Co2Ag3Cu11 (P3m1)

The starting structure is that of Cu (P6_3/mmc), with 1/8 of the Cu replaced by Co and 3/16 of the Cu replaced by Ag in one ordered arrangement.

Method
VASP relaxed the cell in LDA, with PBE PAW potentials (Co, Cu, Ag), a 500 eV cutoff, Gaussian smearing of 0.1 eV. A copy was also relaxed with the machine-learned potential MACE-MPA-0.

Computing times, on virtual CPUs of a shared server
Method | k-points | One run
LDA (VASP) | 14×14×1 | 3.9 min on 16 CPUs
MACE-MPA-0 | n/a | under 1 s on 1 CPU
One run is the wall time to compute the 16-atom cell from scratch, at fixed geometry with those k-points, plus any analysis of its bands, orbitals and charges, which differs between methods.

Bulk Co2Ag3Cu11 was computed with parallel spins. At its relaxed geometry under LDA, one antiparallel start ends within 15 meV per magnetic atom, so the true order is left open. The k-mesh alone can make changes of about 3% in the density of states, so its trend here is hardly resolved.

Structure
The crystal is trigonal (P3m1). Its primitive cell in fractional coordinates:
a, b, c = 2.58, 2.58, 33.168 Å; α, β, γ = 90°, 90°, 120°
Co 0 0 0.4904
Co 0 0 0.8787
Cu 0 0 0.0135
Cu 0.3333 0.6667 0.073
Cu 0 0 0.1327
Cu 0.6667 0.3333 0.1924
Cu 0 0 0.2521
Cu 0.3333 0.6667 0.3118
Cu 0 0 0.3715
Cu 0.6667 0.3333 0.4313
Cu 0.3333 0.6667 0.5492
Cu 0.6667 0.3333 0.6848
Cu 0 0 0.744
Ag 0 0 0.6171
Ag 0.3333 0.6667 0.8115
Ag 0.6667 0.3333 0.9459

Properties
Method | Formation energy (eV/atom) | Spin moment per atom (μB) | Volume per atom (Å³) | Bulk modulus (GPa)
LDA | 0.159 | 0.18 | 11.95 | n/a
MACE-MPA-0 | 0.151 | n/a | 13.21 | 122

It has no band gap in LDA, and the states at the Fermi level are mainly Co d and Cu d.

Stability
At 0 K, MACE-MPA-0 finds no imaginary vibration at the zone centre. In LDA it is unstable against its elements.